Relaxed structures from a DFT study of interstitial N in TeO2 (P41212)

They can include metastable forms and reference structures, such as a clean host or a free molecule. Learned potentials proposed many of the starting structures, and made any amorphous part.

A periodic cell (NO32Te16, charge -3), relaxed in r2SCAN:
49
Lattice="-9.6885 0 0 0 -9.6885 0 -4.8443 -4.8443 7.7035" pbc="T T T"
O -2.825 -5.953 0.11
O -2.968 -1.174 0.379
O -7.835 -5.962 0.515
O -8.018 -1.277 0.507
O -3.996 -3.503 1.221
O -8.923 -8.489 1.262
O -4.171 -8.669 1.375
O -9.062 -3.672 1.421
N -4.639 -6.027 1.837
Te -2.905 -6.956 1.939
Te -7.441 -2.339 1.95
Te -2.528 -2.275 1.864
Te -7.461 -7.09 1.989
O -1.56 -5.344 2.433
O -6.207 -10.382 2.46
O -11.041 -10.261 2.453
O -9.037 -6.783 3.045
O -3.755 -11.449 3.215
O -6.812 -5.612 3.175
O -8.634 -11.482 3.276
Te -4.95 -5.293 3.742
Te -9.899 -5.043 3.718
Te -4.971 -9.805 3.756
Te -9.893 -9.766 3.861
O -3.584 -6.833 3.869
O -6.498 -8.386 4.245
O -6.458 -3.391 4.24
O -11.424 -3.628 4.323
O -11.408 -8.575 4.465
O -10.358 -10.982 5.219
O -10.398 -6.061 5.215
O -5.502 -10.765 5.289
O -5.486 -6.101 5.458
Te -7.081 -12.163 5.701
Te -11.942 -12.286 5.785
Te -7.115 -7.404 5.752
Te -11.969 -7.391 5.861
O -8.375 -8.95 6.087
O -8.356 -4.172 6.212
O -13.277 -9.007 6.297
O -13.137 -4.247 6.258
O -5.885 -12.8 7.031
O -10.76 -12.85 7.135
O -6.047 -8.066 7.196
O -10.807 -7.929 7.207
Te -14.395 -14.413 7.59
Te -9.487 -4.81 7.567
Te -9.347 -9.71 7.681
Te -14.403 -9.605 7.67

A periodic cell (NO32Te16, charge -1), relaxed in r2SCAN:
49
Lattice="-9.6885 0 0 0 -9.6885 0 -4.8443 -4.8443 7.7035" pbc="T T T"
Te -9.519 -4.731 0.023
Te -9.56 -9.64 0.105
Te -4.636 -9.539 0.059
O -8.118 -6.201 0.534
O -3.021 -1.193 0.532
O -3.08 -6.052 0.553
O -7.922 -1.21 0.556
O -4.099 -3.576 1.376
O -4.044 -8.509 1.527
O -8.92 -3.655 1.455
O -9.115 -8.606 1.617
Te -7.457 -7.183 2.023
Te -2.519 -7.113 2.015
Te -7.39 -2.297 2.001
Te -2.552 -2.286 1.987
O -6.325 -5.621 2.448
O -6.168 -10.317 2.514
O -10.971 -5.446 2.519
O -11.039 -10.379 2.607
O -3.796 -11.465 3.302
O -8.586 -11.47 3.353
O -8.638 -6.718 3.42
O -3.676 -6.592 3.395
Te -5.056 -4.906 3.799
Te -9.804 -9.803 3.906
Te -4.968 -9.832 3.883
Te -9.782 -4.985 3.908
O -6.656 -3.635 4.336
O -11.394 -8.459 4.387
O -6.527 -8.449 4.376
O -11.212 -3.56 4.426
O -5.562 -10.891 5.32
O -10.384 -6.045 5.35
O -5.521 -6.014 5.254
O -4.134 -3.729 5.303
O -10.283 -10.835 5.4
Te -11.951 -7.39 5.831
Te -7.058 -7.356 5.813
Te -11.872 -12.282 5.914
Te -7.094 -12.272 5.851
O -8.304 -9.006 6.324
O -8.324 -4.226 6.344
O -13.175 -9.079 6.356
N -13.079 -4.301 6.361
O -5.945 -12.824 7.236
O -10.781 -7.951 7.2
O -5.884 -7.896 7.184
O -10.599 -12.733 7.285
Te -9.483 -9.552 7.684

A periodic cell (NO32Te16, charge +1), relaxed in r2SCAN:
49
Lattice="-9.6885 0 0 0 -9.6885 0 -4.8443 -4.8443 7.7035" pbc="T T T"
Te -4.669 -9.591 0.012
Te -9.517 -4.668 0.004
O -3.116 -5.961 0.498
O -7.827 -5.904 0.514
O -3.032 -1.106 0.553
O -7.983 -1.009 0.639
N -8.968 -8.327 1.218
O -4.199 -8.39 1.396
O -9.041 -3.494 1.401
O -4.176 -3.511 1.351
Te -2.627 -7.089 1.915
Te -7.107 -6.918 1.939
Te -2.55 -2.318 1.929
Te -7.412 -2.249 1.947
O -9.787 -8.205 2.086
O -6.075 -10.389 2.447
O -10.889 -5.557 2.409
O -5.97 -5.328 2.361
O -10.929 -10.511 2.52
O -8.295 -6.47 3.323
O -3.685 -11.499 3.358
O -8.466 -11.447 3.437
O -3.698 -6.538 3.358
Te -9.786 -5.003 3.83
Te -4.95 -9.878 3.866
Te -4.903 -4.87 3.878
Te -9.868 -9.929 3.953
O -6.566 -8.545 4.334
O -6.573 -3.656 4.319
O -11.468 -8.626 4.372
O -11.423 -3.743 4.357
O -10.278 -6.22 5.179
O -5.532 -6.028 5.23
O -5.504 -10.971 5.298
O -10.387 -11.051 5.368
Te -7.171 -7.469 5.742
Te -11.944 -7.416 5.737
Te -11.987 -12.339 5.78
Te -7.123 -12.268 5.761
O -13.304 -4.354 6.127
O -8.462 -9.017 6.223
O -13.271 -8.952 6.282
O -8.437 -4.166 6.273
O -5.972 -12.936 7.121
O -10.94 -12.92 7.223
O -6.03 -7.992 7.157
O -10.851 -7.923 7.184
Te -4.817 -4.944 7.436
Te -9.575 -9.509 7.688

A periodic cell (NO32Te16, charge +1, atomic moments summing to 1.6 μB), relaxed in r2SCAN:
49
Lattice="-9.6885 0 0 0 -9.6885 0 -4.8443 -4.8443 7.7035" pbc="T T T"
Te -4.708 -9.564 0.008
Te -9.514 -4.694 0.012
Te -4.705 -4.682 0.003
O -3.101 -5.96 0.519
O -7.982 -1.183 0.459
O -3.052 -1.114 0.529
O -7.808 -5.871 0.563
N -8.95 -8.376 1.185
O -4.225 -8.378 1.396
O -9.054 -3.542 1.43
O -4.165 -3.528 1.376
Te -2.618 -7.091 1.942
Te -7.423 -2.289 1.896
Te -2.546 -2.288 1.923
Te -7.13 -6.893 1.99
O -9.793 -8.133 2.052
O -6.116 -10.369 2.417
O -10.919 -5.553 2.433
O -5.929 -5.408 2.421
O -10.925 -10.456 2.49
O -3.69 -11.469 3.343
O -8.485 -11.473 3.365
O -3.689 -6.542 3.403
O -8.318 -6.432 3.365
Te -4.975 -9.875 3.833
Te -9.816 -4.974 3.848
Te -9.846 -9.902 3.921
Te -4.855 -4.868 3.925
O -6.552 -8.484 4.344
O -6.569 -3.702 4.316
O -11.45 -8.632 4.379
O -11.456 -3.718 4.359
O -10.299 -6.193 5.198
O -10.363 -11.057 5.331
O -5.533 -10.977 5.257
O -5.453 -5.984 5.353
Te -7.142 -12.29 5.734
Te -11.937 -7.429 5.749
Te -11.965 -12.275 5.774
Te -7.18 -7.479 5.791
O -13.304 -4.307 6.121
O -13.262 -8.978 6.297
O -8.411 -9.029 6.258
O -8.485 -4.159 6.25
O -6.015 -12.98 7.092
O -10.945 -12.883 7.228
O -6.011 -7.983 7.189
O -10.811 -7.949 7.167
Te -4.812 -4.963 7.395

A periodic cell (NO32Te16, charge +3), relaxed in r2SCAN:
49
Lattice="-9.6885 0 0 0 -9.6885 0 -4.8443 -4.8443 7.7035" pbc="T T T"
Te -4.673 -4.713 0.003
O -8.324 -6.967 0.464
O -3.058 -5.976 0.497
O -3.088 -1.275 0.495
O -8 -1.047 0.475
N -8.955 -8.02 0.763
O -8.85 -3.711 1.311
O -4.216 -8.376 1.411
O -4.208 -3.658 1.469
Te -7.447 -2.224 1.842
O -9.247 -8.195 1.943
Te -2.592 -7.092 1.95
Te -2.53 -2.334 1.942
O -10.83 -5.623 2.435
O -11.122 -10.402 2.523
O -6.217 -10.243 2.549
O -6.036 -5.654 2.596
Te -7.015 -7.291 2.751
O -8.662 -11.531 3.242
O -3.793 -11.58 3.33
O -3.656 -6.497 3.407
Te -4.849 -9.976 3.81
Te -9.872 -9.93 3.849
O -8.33 -6.543 3.837
Te -9.857 -4.927 3.882
Te -4.824 -4.791 3.867
O -11.419 -3.603 4.234
O -6.553 -3.584 4.196
O -11.367 -8.51 4.332
O -6.462 -8.139 4.433
O -10.339 -10.99 5.331
O -5.587 -10.854 5.296
O -10.45 -5.99 5.328
O -5.485 -5.789 5.403
Te -11.934 -12.253 5.728
Te -7.188 -12.269 5.657
Te -11.911 -7.423 5.761
Te -7.343 -7.255 5.997
O -13.272 -4.282 5.97
O -8.431 -4.191 6.244
O -13.192 -9.129 6.279
O -8.29 -8.947 6.326
O -6.019 -12.936 6.983
O -10.87 -12.872 7.139
O -10.75 -7.966 7.148
O -5.9 -7.824 7.162
Te -4.86 -4.912 7.204
Te -4.823 -9.424 7.567
Te -9.597 -14.331 7.674

A periodic cell (NO32Te16, charge -2, atomic moments summing to 0.8 μB), relaxed in r2SCAN:
49
Lattice="-9.6885 0 0 0 -9.6885 0 -4.8443 -4.8443 7.7035" pbc="T T T"
O -2.855 -5.92 0.09
O -2.986 -1.186 0.393
O -7.837 -5.967 0.534
O -7.965 -1.292 0.469
O -4.025 -3.546 1.232
O -8.903 -8.521 1.288
O -4.166 -8.644 1.378
O -9.054 -3.662 1.419
N -4.686 -6.054 1.805
Te -2.889 -6.948 1.885
Te -7.432 -2.334 1.946
Te -2.525 -2.275 1.876
Te -7.481 -7.12 1.992
O -6.215 -10.378 2.476
O -11.044 -10.297 2.454
O -1.592 -5.342 2.46
O -9.04 -6.785 3.052
O -3.765 -11.475 3.22
O -6.782 -5.674 3.233
O -8.635 -11.48 3.27
Te -9.911 -5.049 3.731
Te -9.879 -9.774 3.837
Te -4.964 -9.825 3.771
O -3.715 -6.863 3.769
Te -4.969 -5.22 3.769
O -6.484 -8.39 4.277
O -11.392 -3.593 4.333
O -6.431 -3.436 4.268
O -11.423 -8.564 4.413
O -10.425 -6.064 5.227
O -10.337 -10.924 5.264
O -5.494 -10.792 5.299
O -5.454 -6.049 5.499
Te -7.064 -12.186 5.722
Te -7.047 -7.333 5.74
Te -11.939 -12.276 5.8
Te -11.973 -7.426 5.831
O -8.43 -8.903 6.052
O -8.353 -4.181 6.221
O -13.25 -9.03 6.303
O -13.138 -4.232 6.255
O -10.754 -12.841 7.147
O -5.886 -12.81 7.07
O -6.04 -8.067 7.175
O -10.783 -7.967 7.182
Te -14.376 -14.424 7.599
Te -9.351 -9.605 7.568
Te -9.498 -4.797 7.577
Te -14.388 -9.612 7.68

A periodic cell (NO32Te16, atomic moments summing to 0.8 μB), relaxed in r2SCAN:
49
Lattice="-9.6885 0 0 0 -9.6885 0 -4.8443 -4.8443 7.7035" pbc="T T T"
Te -4.691 -9.583 0.012
Te -9.511 -4.694 0.003
O -7.803 -5.87 0.49
O -3.12 -5.94 0.498
O -7.936 -1.138 0.511
O -3.051 -1.099 0.547
O -4.213 -8.385 1.382
N -8.923 -8.316 1.359
O -9.031 -3.525 1.402
O -4.184 -3.497 1.357
Te -2.594 -7.088 1.897
Te -7.168 -6.969 1.901
Te -7.395 -2.288 1.917
Te -2.55 -2.311 1.914
O -9.861 -8.152 2.208
O -6.061 -10.389 2.406
O -10.888 -5.523 2.379
O -5.953 -5.35 2.364
O -10.91 -10.52 2.501
O -3.668 -11.475 3.346
O -8.271 -6.417 3.324
O -8.451 -11.446 3.368
O -3.655 -6.535 3.353
Te -4.965 -9.87 3.846
Te -9.787 -5.006 3.817
Te -9.864 -9.878 3.923
Te -4.915 -4.919 3.889
O -6.595 -8.583 4.345
O -11.494 -8.66 4.386
O -11.453 -3.767 4.361
O -6.585 -3.717 4.378
O -10.287 -6.242 5.143
O -5.506 -6.132 5.205
O -10.379 -11.075 5.315
O -5.498 -10.994 5.26
Te -11.962 -7.419 5.73
Te -7.131 -7.442 5.739
Te -11.975 -12.302 5.752
Te -7.127 -12.273 5.777
O -13.332 -4.287 6.181
O -13.293 -8.952 6.269
O -8.464 -8.989 6.25
O -8.465 -4.153 6.272
O -10.956 -12.904 7.216
O -6.019 -12.863 7.192
O -6.028 -7.996 7.171
O -10.868 -7.928 7.173
Te -14.42 -4.829 7.603
Te -9.567 -9.51 7.694

A periodic cell (NO32Te16, charge +2, atomic moments summing to 0.8 μB), relaxed in r2SCAN:
49
Lattice="-9.6885 0 0 0 -9.6885 0 -4.8443 -4.8443 7.7035" pbc="T T T"
O -8.35 -6.902 0.481
O -3.043 -5.975 0.493
O -3.067 -1.217 0.514
O -8.015 -1.108 0.466
N -8.897 -8.073 0.804
O -8.857 -3.758 1.325
O -4.178 -8.392 1.389
O -4.166 -3.616 1.445
Te -7.458 -2.263 1.845
Te -2.57 -7.094 1.945
Te -2.52 -2.296 1.943
O -9.075 -8.239 2.076
O -11.081 -10.367 2.516
O -6.197 -10.275 2.504
O -10.862 -5.598 2.452
O -6.063 -5.596 2.53
Te -7.076 -7.279 2.632
O -8.658 -11.528 3.241
O -3.77 -11.537 3.336
O -3.68 -6.523 3.373
Te -4.877 -9.948 3.796
O -8.279 -6.468 3.815
Te -9.862 -9.9 3.876
Te -9.872 -4.921 3.902
Te -4.883 -4.832 3.859
O -6.583 -3.588 4.197
O -11.398 -8.521 4.348
O -11.432 -3.601 4.274
O -6.522 -8.191 4.375
O -10.356 -10.986 5.338
O -5.609 -10.854 5.269
O -10.465 -6.019 5.32
O -5.506 -5.826 5.381
Te -7.211 -12.264 5.651
Te -11.957 -12.249 5.772
Te -11.95 -7.439 5.778
Te -7.264 -7.257 5.929
O -13.282 -4.26 6.003
O -8.449 -4.197 6.223
O -13.188 -9.171 6.3
O -8.309 -8.935 6.306
O -6.043 -12.896 6.983
O -5.89 -7.874 7.141
O -10.863 -12.883 7.156
O -10.787 -7.969 7.164
Te -4.824 -4.814 7.309
Te -4.822 -9.497 7.586
Te -9.582 -14.355 7.677
Te -9.491 -9.539 7.701

A periodic cell (NO32Te16, charge +3), relaxed in r2SCAN:
49
Lattice="-9.6885 0 0 0 -9.6885 0 -4.8443 -4.8443 7.7035" pbc="T T T"
Te -4.725 -4.76 0.023
Te -9.509 -4.704 0.062
O -3.066 -6.087 0.477
O -3.046 -1.115 0.489
O -8.045 -6.13 0.566
O -8.103 -1.156 0.746
N -8.524 -9.656 0.835
O -4.248 -8.402 1.409
O -4.083 -3.647 1.382
O -9.005 -3.583 1.487
O -8.422 -9.041 1.882
Te -2.598 -7.163 1.933
Te -2.496 -2.225 1.923
Te -7.178 -6.89 2.047
O -10.944 -10.341 2.425
O -6.098 -5.272 2.355
Te -7.289 -2.49 2.352
O -6.112 -10.536 2.543
O -10.988 -5.626 2.461
O -3.656 -11.445 3.349
O -3.8 -6.541 3.328
O -8.462 -6.577 3.372
O -8.563 -11.51 3.566
Te -4.726 -4.827 3.687
Te -9.949 -9.856 3.934
Te -4.969 -9.856 3.888
Te -9.869 -5.018 3.855
O -6.647 -3.364 4.172
O -6.587 -8.518 4.288
O -11.478 -3.699 4.273
O -11.499 -8.537 4.355
O -5.79 -5.755 5.045
O -10.538 -10.984 5.338
O -10.364 -6.148 5.277
O -5.553 -10.877 5.358
Te -12.029 -12.319 5.721
Te -7.254 -12.077 5.719
Te -7.318 -7.635 5.769
Te -11.932 -7.468 5.848
O -3.78 -4.528 5.829
O -8.393 -9.217 6.246
O -8.414 -4.082 6.249
O -13.166 -9.058 6.376
Te -5.284 -5.029 6.84
O -5.968 -12.928 6.931
O -11.023 -13.006 7.148
O -5.971 -7.929 7.053
O -10.71 -7.984 7.185
Te -9.519 -14.392 7.67

A periodic cell (NO32Te16, charge +3), relaxed in r2SCAN:
49
Lattice="-9.6885 0 0 0 -9.6885 0 -4.8443 -4.8443 7.7035" pbc="T T T"
Te -9.52 -9.612 0
Te -4.505 -4.898 0.028
Te -4.645 -9.562 0.078
O -7.683 -1.299 0.163
O -8.025 -6.084 0.435
O -2.96 -6.04 0.493
O -3.056 -1.144 0.548
O -8.855 -3.649 1.149
Te -7.151 -2.781 1.192
O -4.156 -3.589 1.33
O -8.864 -8.586 1.426
O -4.131 -8.377 1.444
Te -7.426 -7.138 1.904
Te -2.527 -7.191 1.983
Te -2.575 -2.266 1.998
O -10.914 -5.517 2.437
O -6.174 -5.472 2.439
O -10.982 -10.347 2.506
O -8.28 -11.41 2.831
O -6.341 -10.582 2.852
O -8.577 -6.69 3.337
O -3.757 -11.462 3.379
O -3.65 -6.591 3.35
N -7.387 -10.796 3.507
Te -9.819 -5.037 3.87
Te -5.055 -4.949 3.871
Te -10.042 -9.662 3.978
Te -4.74 -9.711 4.292
O -11.597 -8.534 4.389
O -11.393 -3.8 4.417
O -6.595 -3.677 4.388
O -6.404 -8.545 4.505
O -10.33 -10.991 5.254
O -10.39 -6.233 5.297
O -5.524 -6.086 5.316
O -5.404 -10.98 5.518
Te -12.09 -7.164 5.679
Te -11.951 -12.342 5.811
Te -7.099 -7.415 5.849
Te -7.126 -12.372 5.883
O -3.855 -9.091 6.087
O -8.455 -9.024 6.25
O -13.296 -4.184 6.258
O -8.413 -4.23 6.302
O -11.204 -8.153 7.109
O -10.817 -12.861 7.223
O -6.006 -12.941 7.303
O -6.057 -8.029 7.297
Te -4.86 -9.736 7.625

A periodic cell (NO32Te16, charge +2, atomic moments summing to 0.8 μB), relaxed in r2SCAN:
49
Lattice="-9.6885 0 0 0 -9.6885 0 -4.8443 -4.8443 7.7035" pbc="T T T"
Te -4.668 -9.493 0
O -3.203 -1.219 0.499
O -7.948 -1.073 0.486
O -7.931 -5.966 0.56
Te -4.888 -5.043 0.552
O -3.231 -6.009 0.686
O -9.096 -8.371 1.423
O -8.996 -3.524 1.403
O -4.094 -8.422 1.466
O -4.388 -3.668 1.723
Te -7.541 -7.209 1.914
Te -7.425 -2.209 1.895
Te -2.564 -2.236 1.947
Te -2.451 -7.201 1.996
O -10.91 -5.489 2.323
O -10.958 -10.416 2.365
O -6.136 -10.303 2.42
O -5.818 -5.628 2.47
O -8.513 -11.415 3.345
O -3.682 -11.374 3.359
O -8.499 -6.512 3.367
O -3.451 -6.587 3.502
Te -9.855 -9.81 3.805
Te -4.992 -9.812 3.829
Te -9.861 -4.891 3.765
Te -4.877 -4.767 3.882
O -11.528 -8.465 4.099
O -6.552 -3.705 4.3
O -11.444 -3.573 4.291
O -6.619 -8.492 4.415
O -10.547 -6.001 5.123
O -5.538 -10.955 5.224
O -10.373 -10.879 5.247
O -5.389 -6.038 5.258
Te -12.108 -7.27 5.455
Te -7.106 -12.24 5.74
Te -6.92 -7.183 5.718
Te -11.922 -12.166 5.763
N -9.511 -8.296 5.95
O -13.155 -8.965 6.275
O -8.371 -4.18 6.274
O -13.24 -4.11 6.289
O -10.606 -8.049 6.678
O -8.629 -8.953 6.763
O -10.777 -12.703 7.172
O -5.998 -12.748 7.161
O -5.914 -7.853 7.159
Te -14.381 -14.369 7.66
Te -14.343 -9.467 7.653

A periodic cell (NO32Te16, charge -1), relaxed in r2SCAN:
49
Lattice="-9.6885 0 0 0 -9.6885 0 -4.8443 -4.8443 7.7035" pbc="T T T"
Te -9.498 -9.584 0.01
Te -4.701 -9.569 0.008
O -7.908 -1.204 0.433
O -7.845 -5.882 0.474
O -3.116 -5.913 0.495
O -3.068 -1.107 0.543
O -4.212 -8.392 1.382
O -9.02 -3.546 1.392
O -4.219 -3.494 1.36
N -8.841 -8.445 1.51
Te -7.273 -7.061 1.872
Te -2.544 -7.081 1.878
Te -7.38 -2.308 1.891
Te -2.564 -2.322 1.907
O -9.964 -8.222 2.325
O -6.049 -10.385 2.379
O -10.878 -5.497 2.352
O -5.962 -5.392 2.392
O -10.919 -10.589 2.518
O -8.435 -11.457 3.319
O -3.685 -11.475 3.334
O -3.603 -6.523 3.347
O -8.301 -6.426 3.322
Te -4.968 -9.863 3.826
Te -9.869 -9.771 3.845
Te -9.787 -5.001 3.81
Te -4.917 -4.944 3.884
O -6.598 -8.586 4.348
O -11.445 -3.755 4.348
O -11.521 -8.653 4.376
O -6.576 -3.742 4.425
O -10.308 -6.233 5.131
O -5.499 -10.988 5.239
O -5.474 -6.174 5.206
O -10.389 -11.033 5.287
Te -11.928 -12.239 5.721
Te -11.985 -7.416 5.728
Te -7.106 -7.42 5.737
Te -7.122 -12.26 5.788
O -13.32 -4.237 6.228
O -13.309 -8.957 6.252
O -8.458 -8.96 6.271
O -8.462 -4.141 6.277
O -10.877 -7.942 7.147
O -10.939 -12.872 7.203
O -6.034 -12.773 7.243
O -6.025 -7.978 7.178
Te -14.359 -9.554 7.699
Te -9.564 -9.523 7.692

A periodic cell (NO32Te16, charge -1), relaxed in r2SCAN:
49
Lattice="-9.6885 0 0 0 -9.6885 0 -4.8443 -4.8443 7.7035" pbc="T T T"
Te -9.468 -9.545 0.025
O -3.068 -6.026 0.421
O -7.907 -6.046 0.461
O -7.888 -1.171 0.507
O -3.082 -1.136 0.507
O -4.073 -3.587 1.35
O -8.889 -8.421 1.426
O -4.109 -8.384 1.356
O -8.979 -3.575 1.364
Te -7.202 -7.175 1.821
Te -2.513 -7.105 1.87
Te -7.403 -2.325 1.936
Te -2.504 -2.282 1.883
O -5.949 -5.518 2.33
O -6.047 -10.419 2.441
O -10.966 -10.291 2.445
O -11.078 -5.399 2.387
O -3.646 -11.514 3.305
O -8.527 -11.445 3.318
O -3.652 -6.618 3.297
N -8.005 -6.545 3.505
O -9.359 -7.01 3.729
Te -4.902 -5.009 3.801
Te -4.934 -9.904 3.866
Te -9.846 -9.746 3.861
Te -9.997 -5.081 3.935
O -6.541 -3.767 4.348
O -11.443 -3.587 4.264
O -6.509 -8.712 4.414
O -11.449 -8.501 4.405
O -5.422 -6.186 5.187
O -5.43 -11.09 5.253
O -10.377 -10.91 5.251
O -10.789 -5.847 5.509
Te -7.061 -7.396 5.646
Te -7.082 -12.32 5.747
Te -11.952 -12.208 5.737
Te -12.072 -7.438 5.844
O -8.472 -8.985 6.205
O -8.386 -4.233 6.249
O -13.281 -9.139 6.255
O -13.247 -4.145 6.284
O -10.769 -12.795 7.071
O -5.969 -8.019 7.126
O -6.002 -12.846 7.207
O -10.898 -7.984 7.221
Te -9.519 -9.547 7.65
Te -9.511 -14.399 7.687
Te -14.407 -9.58 7.7

A periodic cell (NO64Te32, charge -3), relaxed in r2SCAN:
97
Lattice="0 9.6885 -7.7035 9.6885 0 -7.7035 -9.6885 0 -7.7035" pbc="T T T"
O -1.282 9.11 -20.683
O 1.066 7.887 -19.82
Te -0.15 9.583 -19.26
O -1.807 6.03 -18.754
O -0.727 8.443 -17.865
O 4.147 8.448 -17.819
O -5.484 8.57 -17.804
Te -2.308 7.129 -17.311
Te 2.538 7.148 -17.29
O -3.531 5.513 -16.773
O 1.261 5.475 -16.84
O -1.124 6.585 -15.951
O 3.577 6.669 -15.864
Te -4.735 5.012 -15.42
Te 0.162 4.966 -15.414
O 6.719 8.652 -14.952
O -3.139 3.659 -14.893
O -3.109 8.438 -14.929
O -7.909 8.462 -14.913
O 1.711 8.537 -14.873
O 1.776 3.722 -14.799
O 5.684 6.278 -14.246
O 0.72 1.173 -14.068
O -4.175 6.088 -13.971
O 0.65 6.113 -14.005
Te -2.578 2.575 -13.476
N 5.191 3.771 -13.516
Te -7.429 7.378 -13.472
Te -2.562 7.376 -13.464
Te 2.282 7.412 -13.469
Te 7.16 7.473 -13.537
Te 2.204 2.553 -13.363
O -1.401 4.256 -12.961
O 3.539 9.042 -12.959
O -6.183 4.202 -12.944
O -6.188 8.993 -12.904
O -1.344 9.009 -12.935
O 0.736 2.845 -12.183
O 2.945 4.037 -12.218
O 5.975 8.002 -12.156
O -3.752 3.059 -12.1
O -3.741 7.889 -12.08
O 1.112 7.964 -12.106
Te 4.75 4.42 -11.621
Te -0.137 4.649 -11.611
Te 9.456 4.741 -11.616
Te -4.992 9.528 -11.555
Te -0.161 9.574 -11.563
Te 4.712 9.595 -11.591
O 6.115 2.865 -11.486
Te -5.026 4.726 -11.549
O -6.61 1.215 -11.093
O -1.695 1.179 -11.057
O -1.625 6.115 -11.126
O 3.135 6.26 -11.082
O 3.165 1.228 -11.03
O -6.568 6.019 -11.013
O -5.527 3.564 -10.163
O 8.968 3.602 -10.2
O -0.749 3.675 -10.119
O -0.592 8.475 -10.118
O 4.18 3.562 -9.888
Te -2.308 7.082 -9.656
Te -7.115 2.271 -9.619
Te -2.289 2.295 -9.619
Te 2.632 2.337 -9.587
Te 7.378 2.298 -9.641
Te 2.566 7.21 -9.635
O -3.54 5.601 -9.29
O -8.364 0.654 -9.156
O 6.029 0.705 -9.162
O -3.523 0.645 -9.069
O 1.269 0.617 -9.141
O 1.295 5.555 -9.147
O -5.949 1.719 -8.25
O 8.594 1.669 -8.253
O -1.102 1.754 -8.277
O -1.152 6.56 -8.234
O 3.737 6.62 -8.243
O 3.611 1.655 -8.122
Te -9.566 0.12 -7.782
Te 0.142 4.983 -7.771
Te -4.714 0.062 -7.736
Te 0.138 0.145 -7.735
Te 5.001 0.103 -7.709
Te -4.488 4.816 -7.661
O -2.867 3.653 -7.65
O 1.793 3.674 -7.261
O -4.191 1.084 -6.258
O 5.515 1.231 -6.288
O 0.672 1.287 -6.332
O 0.674 6.054 -6.317
Te 2.25 2.574 -5.799
Te -2.863 2.712 -5.747
O -1.429 4.274 -5.285
O 1.051 3.145 -4.46
O -1.736 1.132 -3.296

A periodic cell (NO64Te32, charge -1), relaxed in r2SCAN:
97
Lattice="0 9.6885 -7.7035 9.6885 0 -7.7035 -9.6885 0 -7.7035" pbc="T T T"
O -1.33 8.965 -20.612
O 1.107 7.901 -19.73
Te -0.183 9.535 -19.237
O -1.786 6.042 -18.755
O -0.731 8.448 -17.795
O 4.12 8.449 -17.813
Te -2.334 7.127 -17.309
Te 2.547 7.12 -17.32
O -3.613 5.517 -16.802
O 1.278 5.486 -16.802
O -1.169 6.575 -15.932
O 3.704 6.582 -15.935
Te -4.782 4.962 -15.424
Te 0.116 4.984 -15.408
Te 0.128 0.101 -15.294
O -3.24 8.358 -14.974
O 1.674 3.621 -14.854
O -3.139 3.67 -14.896
O 1.721 8.53 -14.88
O 6.542 8.485 -14.873
O -7.978 8.524 -14.825
O -4.331 6.023 -13.96
O 5.515 6.031 -13.988
O 0.66 6.101 -13.994
O 0.604 1.214 -13.828
Te -2.593 2.558 -13.486
Te -2.631 7.365 -13.479
Te 2.26 7.415 -13.452
Te 7.082 7.353 -13.463
Te 2.241 2.536 -13.422
Te -7.428 7.387 -13.424
O -1.279 4.147 -12.971
O 3.517 4.163 -12.965
O -1.495 8.891 -13.022
O -6.164 4.142 -12.925
O -6.18 9.011 -12.936
O 3.523 9.048 -12.939
O -3.717 3.098 -12.07
O 5.924 3.069 -12.108
O -3.823 7.862 -12.071
O 5.923 7.859 -12.077
O 1.141 3.092 -11.997
O 1.141 7.918 -12.038
Te -4.985 4.721 -11.568
Te 4.671 4.692 -11.574
Te 9.481 4.715 -11.569
Te -4.991 9.506 -11.56
Te 4.696 9.546 -11.552
Te -0.257 9.605 -11.627
Te -0.179 4.709 -11.549
O -1.77 1.179 -11.075
O 3.093 1.183 -11.067
O -6.6 6.041 -11.065
O -1.763 6.03 -11.068
O 3.092 6.019 -11.06
O -6.432 1.249 -11.018
O 8.908 3.617 -10.154
O -0.727 8.463 -10.19
O -0.748 3.61 -10.132
O 4.127 3.585 -10.149
O -5.483 3.675 -10.097
O 4.132 8.431 -10.135
Te -2.327 2.262 -9.636
Te 2.548 2.265 -9.633
Te 7.402 2.26 -9.604
Te 2.535 7.14 -9.648
Te -2.264 7.151 -9.636
Te -7.068 2.264 -9.548
O 1.264 0.623 -9.159
O 1.252 5.492 -9.151
O -3.536 0.595 -9.117
O 6.115 0.627 -9.092
O -3.534 5.514 -9.095
N -8.253 0.552 -9.045
O -1.16 1.735 -8.264
O 3.68 1.726 -8.227
O 8.528 1.744 -8.189
O -5.804 1.841 -8.174
O -1.11 6.619 -8.248
O 3.638 6.579 -8.224
Te -4.718 0.125 -7.719
Te 0.128 0.134 -7.738
Te 4.966 0.113 -7.694
Te -4.709 4.955 -7.744
Te 0.145 4.979 -7.718
O -3.146 3.594 -7.231
O 1.775 3.725 -7.21
O 0.651 1.323 -6.391
O 5.494 1.244 -6.281
O 0.658 6.097 -6.288
O -4.081 1.123 -6.247
Te -2.586 2.541 -5.772
Te 2.247 2.585 -5.775
O -1.364 4.216 -5.266
O 1.06 3.133 -4.433
O -1.859 1.159 -3.393
O 0.642 1.096 -2.412
